Trigonal Ta3NbCr8 from first principles

This crystal was built from TaCr2 (P63/mmc) by replacing 25% of the Ta by Nb in an ordered pattern.

Structure relaxed by PBEsol in a DFT program. Relaxed separately: the machine-learned potential MACE-MPA-0 and r2SCAN.

Computing times, on virtual CPUs of a shared Intel Xeon (Granite Rapids) server
Method | k-points | One run
PBEsol | 7×7×4 | 97 s on 1 CPU
r2SCAN | 7×7×4 | 72 s on 1 CPU
MACE-MPA-0 | n/a | under 1 s on 1 CPU
One run is the wall time to compute the 12-atom cell from scratch, at fixed geometry with those k-points, plus any analysis of its bands, orbitals and charges, which differs between methods.

The density of states is a broadened average over interpolated bands, and can be 20% or more from the value at the Fermi level itself. The properties listed below are for a state with no moment on Cr.

The crystal is trigonal (P3m1). Its primitive cell in POSCAR format:
Ta3NbCr8
1.0
4.8412 0 0
-2.4206 4.1926 0
0 0 7.9678
Cr Nb Ta
8 1 3
Direct
0.1698 0.3395 0.7504
0.1698 0.8302 0.7504
0.3399 0.17 0.2497
0.83 0.6601 0.2497
0 0 0.0004
0.6605 0.8302 0.7504
0.83 0.17 0.2497
0 0 0.4997
0.3333 0.6667 0.4403
0.6667 0.3333 0.9399
0.6667 0.3333 0.56
0.3333 0.6667 0.0595

At 0 K, MACE-MPA-0 finds no imaginary vibration in a supercell of 48 atoms.

Formation energy (eV/atom): PBEsol gives −0.085, MACE-MPA-0 gives −0.096, r2SCAN gives 0.094
Volume per atom (Å³): PBEsol gives 13.48, MACE-MPA-0 gives 14.00, r2SCAN gives 13.70
Bulk modulus (GPa): MACE-MPA-0 gives 216
Density of states within 0.4 eV of E_F (states/eV per atom): PBEsol gives 0.98, r2SCAN gives 0.87

It has no band gap in PBEsol, and the states at the Fermi level are mainly Cr d.